Computed properties of Sn3S2I2 (C2/m)

Sn3S2I2 was modelled from Pb3S2I2 (C2/m) by replacing Pb by Sn.

We optimised the atoms and lattice with plane-wave r2SCAN in our DFT code, keeping the symmetry. We then ran RPA@r2SCAN (VASP) on the result. For comparison we relaxed it with the hybrid HSE06 (VASP) and PBEsol (our DFT code).

Computing times, on virtual CPUs of a shared Intel Xeon server
Method | k-points | One run
r2SCAN (our DFT code) | 7×7×3 | 1.9 min on 1 CPU
PBEsol (our DFT code) | 7×7×3 | 86 s on 1 CPU
SCAN+rVV10 (VASP) | 7×7×3 | not given
HISS (our DFT code) | 4×4×2 | 2.3 min on 1 CPU
HSE06 (VASP) | 4×4×2 | not given
RPA@r2SCAN (VASP) | n/a | not given
One run is the wall time to compute the 7-atom cell from scratch, at fixed geometry with those k-points, plus any analysis of its bands, orbitals and charges, which differs between methods. Semilocal runs correct the energies, forces and stresses of HISS (our DFT code) and HSE06 (VASP) for a coarse k-mesh, and a single run's time leaves them out. The RPA's time for a cell covers about twenty starts of its program, on the primitive cell and several k-meshes, which count as one run.

Spin-orbit coupling is left out of the properties listed below, though the crystal holds I. The formation energy's elemental references include the I2 molecule and the S8 molecule. The RPA's numerical error is about 5 meV per atom in a crystal with a clear gap and 15 in one without, or at times three times that, so it doesn't resolve smaller differences. The HSE06 k-mesh is coarse, which can put its gap about 0.05 eV off.

The crystal is monoclinic, C2/m (No. 12), with a = 13.439 Å, b = 4.230 Å, c = 8.667 Å, β = 99.8°. Its sites are S 4i (0.3616, 0, 0.059); I 4i (0.1171, 0, 0.346); Sn 2a (0, 0, 0), 4i (0.7637, 0, 0.206).

Property | r2SCAN | HSE06 | PBEsol | RPA@r2SCAN
Band gap (eV) | 1.02 | 1.33 | 0.51 | n/a
Formation energy (eV/atom) | −0.539 | −0.465 | −0.559 | −0.561
Volume per atom (Å³) | 34.68 | 35.06 | 32.16 | n/a
Harmonic-mean hole mass (m_e) | 0.22 | n/a | 0.22 | n/a

In r2SCAN the gap is direct; the valence edge is mainly S p and Sn s; the conduction edge is mainly Sn p.

At 0 K, r2SCAN finds it unstable, with imaginary vibration at the zone centre (down to 43i cm⁻¹).